BaSrNi4 (Pnma)

The starting structure is that of BaSi2 (Pnma), with Si replaced by Ni, and the Ba on one of its sites replaced by Sr.

Method
VASP relaxed the atoms and the lattice in PBE, with PBE PAW potentials (Ni_pv, Sr_sv, Ba_sv_GW), a 520 eV cutoff, Gaussian smearing of 0.1 eV and 3×5×3 k-points along the computed cell's own vectors. The spins are collinear and spin–orbit coupling is left out, so no moment has an orbital part. An atom's moment is the part within a sphere round it, so the atoms' moments needn't add up to the cell's.

Computing times, on virtual CPUs of a shared Intel Xeon server
Method | k-points | Work | Runs | Total CPU time
PBE (VASP) | 3×5×3 | 1 cell of 24 atoms, relaxed | 3 | 5.7 h
A total includes any relaxation, mostly from another method's geometry, and further runs for band edges, spin states, other properties or references, whose cells and meshes can differ.

The atoms moved far, or the cell changed much in shape, as it relaxed. So its bonds may not be those of the starting structure. The PBE formation energy is against the pure elements, each relaxed by the same method, and has no fitted corrections. In a test on known compounds, such values lay typically 0.05 eV per atom from measured enthalpies, and over 0.18 in one case of ten.

Results
Net spin moment of the 24-atom cell: PBE gives 0.00 μB
Formation energy: PBE gives 0.087 eV/atom
Volume: PBE gives 17.81 Å³ per atom

In PBE the state given has no atom with a moment of 0.1 μB or more, and no gap or one of under 0.1 eV. Its spins started with sizes of 1.5 μB on Ni. The crystal was relaxed from a start with parallel spins. No antiparallel start was tried, and one might keep its moments. The relaxation kept the symmetry of the atoms and their starting spins. Any distortions of under 0.02 Å were then averaged out.

As the formation energy is positive, the crystal is unstable against its elements in this method.

Structure
The crystal is orthorhombic (Pnma). Its 24-atom cell in POSCAR format:
BaSrNi4
1.0
8.7301 0 0
0 5.3199 0
0 0 9.2031
Ni Sr Ba
16 4 4
Direct
0.7475 0.5127 0.329
0.2525 0.0127 0.671
0.2475 0.9873 0.171
0.7525 0.4873 0.829
0.2525 0.4873 0.671
0.7475 0.9873 0.329
0.7525 0.0127 0.829
0.2475 0.5127 0.171
0.2555 0.75 0.4096
0.7445 0.25 0.5904
0.7555 0.75 0.0904
0.2445 0.25 0.9096
0.9989 0.75 0.244
0.0011 0.25 0.756
0.4989 0.75 0.256
0.5011 0.25 0.744
0.9384 0.25 0.0841
0.0616 0.75 0.9159
0.4384 0.25 0.4159
0.5616 0.75 0.5841
0.0684 0.25 0.4174
0.9316 0.75 0.5826
0.5684 0.25 0.0826
0.4316 0.75 0.9174

Spin moments in μB, in the same order of atoms:
PBE: 0.00 0.00 0.00 0.00 0.00 0.00 0.00 0.00 0.00 0.00 0.00 0.00 0.00 0.00 0.00 0.00 0.00 0.00 0.00 0.00 0.00 0.00 0.00 0.00